Relaxed structures: LaYAl2O6

In LaYAl2O6, every Al atom was replaced by Sc or Ga. Each began in the structure of LaYAl2O6, and the atoms and the lattice relaxed within its symmetry.

LaYGa2O6 (I-42m), held on the lattice of LaYAl2O6, relaxed in PBEsol (VASP):
{"group": "I-42m", "cell": {"a": 5.257, "c": 7.538}, "sites": [["Ga", "4d", 0, 0.5, 0.25], ["La", "2b", 0, 0, 0.5], ["O", "4c", 0, 0.5, 0], ["O", "8i", 0.1868, 0.1868, 0.7639], ["Y", "2a", 0, 0, 0]]}
